Relaxed structures: TiCu2

In TiCu2, one Ti atom in 9 was replaced by Mg, Zr or Nb. All runs used one cell of 27 atoms, in which the atoms and the lattice relaxed.

TiCu2 (P6/mmm), relaxed in vdW-DF3-opt1 (Quantum ESPRESSO):
{"group": "P6/mmm", "cell": {"a": 4.198, "c": 2.505}, "sites": [["Cu", "2d", "1/3", "2/3", 0.5], ["Ti", "1a", 0, 0, 0]]}

TiCu2 (P6/mmm), relaxed in r2SCAN+rVV10 (our DFT code):
{"group": "P6/mmm", "cell": {"a": 4.205, "c": 2.511}, "sites": [["Cu", "2d", "1/3", "2/3", 0.5], ["Ti", "1a", 0, 0, 0]]}

TiCu2 (P6/mmm), relaxed in HSE06 (our DFT code):
{"group": "P6/mmm", "cell": {"a": 4.275, "c": 2.509}, "sites": [["Cu", "2d", "1/3", "2/3", 0.5], ["Ti", "1a", 0, 0, 0]]}

Mg substituting for Ti in TiCu2 (P6/mmm), 1 in 9, relaxed in r2SCAN (our DFT code):
{"group": "P6/mmm", "cell": {"a": 7.305, "c": 7.658}, "sites": [["Cu", "6k", 0, 0.3337, 0.5], ["Cu", "12n", 0, 0.3337, 0.1664], ["Mg", "1a", 0, 0, 0], ["Ti", "2c", "1/3", "2/3", 0], ["Ti", "2e", 0, 0, 0.3472], ["Ti", "4h", "1/3", "2/3", 0.3355]]}

Mg substituting for Ti in TiCu2 (P6/mmm), 1 in 9, relaxed in PBEsol (our DFT code):
{"group": "P6/mmm", "cell": {"a": 7.271, "c": 7.601}, "sites": [["Cu", "6k", 0, 0.3337, 0.5], ["Cu", "12n", 0, 0.3338, 0.1666], ["Mg", "1a", 0, 0, 0], ["Ti", "2c", "1/3", "2/3", 0], ["Ti", "2e", 0, 0, 0.3472], ["Ti", "4h", "1/3", "2/3", 0.3354]]}

Mg substituting for Ti in TiCu2 (P6/mmm), 1 in 9, relaxed in vdW-DF3-opt1 (Quantum ESPRESSO):
{"group": "P6/mmm", "cell": {"a": 7.27, "c": 7.597}, "sites": [["Cu", "6k", 0, 0.3337, 0.5], ["Cu", "12n", 0, 0.3337, 0.1665], ["Mg", "1a", 0, 0, 0], ["Ti", "2c", "1/3", "2/3", 0], ["Ti", "2e", 0, 0, 0.3473], ["Ti", "4h", "1/3", "2/3", 0.3355]]}

Mg substituting for Ti in TiCu2 (P6/mmm), 1 in 9, relaxed in r2SCAN+rVV10 (our DFT code):
{"group": "P6/mmm", "cell": {"a": 7.28, "c": 7.621}, "sites": [["Cu", "6k", 0, 0.3337, 0.5], ["Cu", "12n", 0, 0.3336, 0.1663], ["Mg", "1a", 0, 0, 0], ["Ti", "2c", "1/3", "2/3", 0], ["Ti", "2e", 0, 0, 0.347], ["Ti", "4h", "1/3", "2/3", 0.3356]]}

Mg substituting for Ti in TiCu2 (P6/mmm), 1 in 9, relaxed in HSE06 (our DFT code):
{"group": "P6/mmm", "cell": {"a": 7.418, "c": 7.61}, "sites": [["Cu", "6k", 0, 0.3334, 0.5], ["Cu", "12n", 0, 0.3344, 0.1662], ["Mg", "1a", 0, 0, 0], ["Ti", "2c", "1/3", "2/3", 0], ["Ti", "2e", 0, 0, 0.3509], ["Ti", "4h", "1/3", "2/3", 0.3389]]}

Zr substituting for Ti in TiCu2 (P6/mmm), 1 in 9, relaxed in r2SCAN (our DFT code):
{"group": "P6/mmm", "cell": {"a": 7.336, "c": 7.642}, "sites": [["Cu", "6k", 0, 0.3341, 0.5], ["Cu", "12n", 0, 0.3356, 0.1701], ["Ti", "2c", "1/3", "2/3", 0], ["Ti", "2e", 0, 0, 0.3417], ["Ti", "4h", "1/3", "2/3", 0.3333], ["Zr", "1a", 0, 0, 0]]}

Zr substituting for Ti in TiCu2 (P6/mmm), 1 in 9, relaxed in PBEsol (our DFT code):
{"group": "P6/mmm", "cell": {"a": 7.295, "c": 7.591}, "sites": [["Cu", "6k", 0, 0.3341, 0.5], ["Cu", "12n", 0, 0.3355, 0.1698], ["Ti", "2c", "1/3", "2/3", 0], ["Ti", "2e", 0, 0, 0.3417], ["Ti", "4h", "1/3", "2/3", 0.3334], ["Zr", "1a", 0, 0, 0]]}

Zr substituting for Ti in TiCu2 (P6/mmm), 1 in 9, relaxed in vdW-DF3-opt1 (Quantum ESPRESSO):
{"group": "P6/mmm", "cell": {"a": 7.296, "c": 7.591}, "sites": [["Cu", "6k", 0, 0.3341, 0.5], ["Cu", "12n", 0, 0.3355, 0.1698], ["Ti", "2c", "1/3", "2/3", 0], ["Ti", "2e", 0, 0, 0.3422], ["Ti", "4h", "1/3", "2/3", 0.3335], ["Zr", "1a", 0, 0, 0]]}

Zr substituting for Ti in TiCu2 (P6/mmm), 1 in 9, relaxed in r2SCAN+rVV10 (our DFT code):
{"group": "P6/mmm", "cell": {"a": 7.311, "c": 7.609}, "sites": [["Cu", "6k", 0, 0.3341, 0.5], ["Cu", "12n", 0, 0.3356, 0.17], ["Ti", "2c", "1/3", "2/3", 0], ["Ti", "2e", 0, 0, 0.3416], ["Ti", "4h", "1/3", "2/3", 0.3335], ["Zr", "1a", 0, 0, 0]]}

Zr substituting for Ti in TiCu2 (P6/mmm), 1 in 9, relaxed in HSE06 (our DFT code):
{"group": "P6/mmm", "cell": {"a": 7.435, "c": 7.597}, "sites": [["Cu", "6k", 0, 0.3345, 0.5], ["Cu", "12n", 0, 0.3355, 0.1695], ["Ti", "2c", "1/3", "2/3", 0], ["Ti", "2e", 0, 0, 0.3452], ["Ti", "4h", "1/3", "2/3", 0.3333], ["Zr", "1a", 0, 0, 0]]}

Nb substituting for Ti in TiCu2 (P6/mmm), 1 in 9, relaxed in r2SCAN (our DFT code):
{"group": "P6/mmm", "cell": {"a": 7.322, "c": 7.579}, "sites": [["Cu", "6k", 0, 0.3329, 0.5], ["Cu", "12n", 0, 0.3347, 0.1674], ["Nb", "1a", 0, 0, 0], ["Ti", "2c", "1/3", "2/3", 0], ["Ti", "2e", 0, 0, 0.3288], ["Ti", "4h", "1/3", "2/3", 0.3333]]}

Nb substituting for Ti in TiCu2 (P6/mmm), 1 in 9, relaxed in PBEsol (our DFT code):
{"group": "P6/mmm", "cell": {"a": 7.28, "c": 7.537}, "sites": [["Cu", "6k", 0, 0.3331, 0.5], ["Cu", "12n", 0, 0.3345, 0.1674], ["Nb", "1a", 0, 0, 0], ["Ti", "2c", "1/3", "2/3", 0], ["Ti", "2e", 0, 0, 0.3299], ["Ti", "4h", "1/3", "2/3", 0.3333]]}

Nb substituting for Ti in TiCu2 (P6/mmm), 1 in 9, relaxed in vdW-DF3-opt1 (Quantum ESPRESSO):
{"group": "P6/mmm", "cell": {"a": 7.281, "c": 7.534}, "sites": [["Cu", "6k", 0, 0.3331, 0.5], ["Cu", "12n", 0, 0.3346, 0.1675], ["Nb", "1a", 0, 0, 0], ["Ti", "2c", "1/3", "2/3", 0], ["Ti", "2e", 0, 0, 0.3302], ["Ti", "4h", "1/3", "2/3", 0.3333]]}

Nb substituting for Ti in TiCu2 (P6/mmm), 1 in 9, relaxed in r2SCAN+rVV10 (our DFT code):
{"group": "P6/mmm", "cell": {"a": 7.296, "c": 7.547}, "sites": [["Cu", "6k", 0, 0.333, 0.5], ["Cu", "12n", 0, 0.3347, 0.1674], ["Nb", "1a", 0, 0, 0], ["Ti", "2c", "1/3", "2/3", 0], ["Ti", "2e", 0, 0, 0.3292], ["Ti", "4h", "1/3", "2/3", 0.3333]]}

Nb substituting for Ti in TiCu2 (P6/mmm), 1 in 9, relaxed in HSE06 (our DFT code):
{"group": "P6/mmm", "cell": {"a": 7.416, "c": 7.538}, "sites": [["Cu", "6k", 0, 0.3327, 0.5], ["Cu", "12n", 0, 0.3347, 0.1671], ["Nb", "1a", 0, 0, 0], ["Ti", "2c", "1/3", "2/3", 0], ["Ti", "2e", 0, 0, 0.3257], ["Ti", "4h", "1/3", "2/3", 0.333]]}
